Tetragonal Ga2TaNbO8 from first principles

This crystal was modelled from ScNbO4 (I-4m2; itself made from TiO2 by substitution) by replacing Sc by Ga, then replacing 50% of the Nb by Ta in an ordered pattern.

The geometry is from PBEsol (our DFT code, 420 eV cutoff) under symmetry constraints. Single-point runs followed with the hybrid HSE06@PBE (GPAW). Values from the machine-learned potential MACE-MPA-0 and r2SCAN (our DFT code) follow a separate relaxation.

Computing times, on virtual CPUs of a shared Intel Xeon (Granite Rapids) server
Method | k-points | One run
PBEsol (our DFT code) | 3×3×3 | 1.7 min on 1 CPU
r2SCAN (our DFT code) | 3×3×3 | 95 s on 1 CPU
HSE06@PBE (GPAW) | 2×2×2 | not given
MACE-MPA-0 | n/a | 1 s on 1 CPU
One run is the wall time to compute the 24-atom cell from scratch, at fixed geometry with those k-points, plus any analysis of its bands, orbitals and charges, which differs between methods.

The crystal is tetragonal, I-42d (No. 122), with a = 5.397 Å, c = 20.053 Å. Its sites are O 8c (0, 0, 0.4000), 8c (0, 0, 0.0999), 16e (0.250, 0.250, 0.2714); Ga 8d (1/4, 0.250, 0.3750); Ta 4b (0, 0, 1/2); Nb 4a (0, 0, 0). Ta has 6 O at 1.96 to 2.01 Å; Nb has 6 O at 1.96 to 2.00 Å; Ga has 6 O at 1.97 to 2.08 Å.

Band gap (eV): PBEsol gives 2.12, HSE06@PBE gives 4.07, r2SCAN gives 2.55
Formation energy (eV/atom): PBEsol gives −2.384, MACE-MPA-0 gives −2.476, r2SCAN gives −2.552
Volume per atom (Å³): PBEsol gives 12.17, MACE-MPA-0 gives 12.62, r2SCAN gives 12.13
Bulk modulus (GPa): PBEsol gives 182, MACE-MPA-0 gives 170
Harmonic-mean electron mass (m_e): PBEsol gives 0.561, r2SCAN gives 0.603
Harmonic-mean hole mass (m_e): PBEsol gives 1.26, r2SCAN gives 1.36

In PBEsol the gap is direct in this ordered cell; the valence edge is mainly O p; the conduction edge is mainly Nb d and Ta d.

At 0 K, PBEsol finds no imaginary vibration at the zone centre.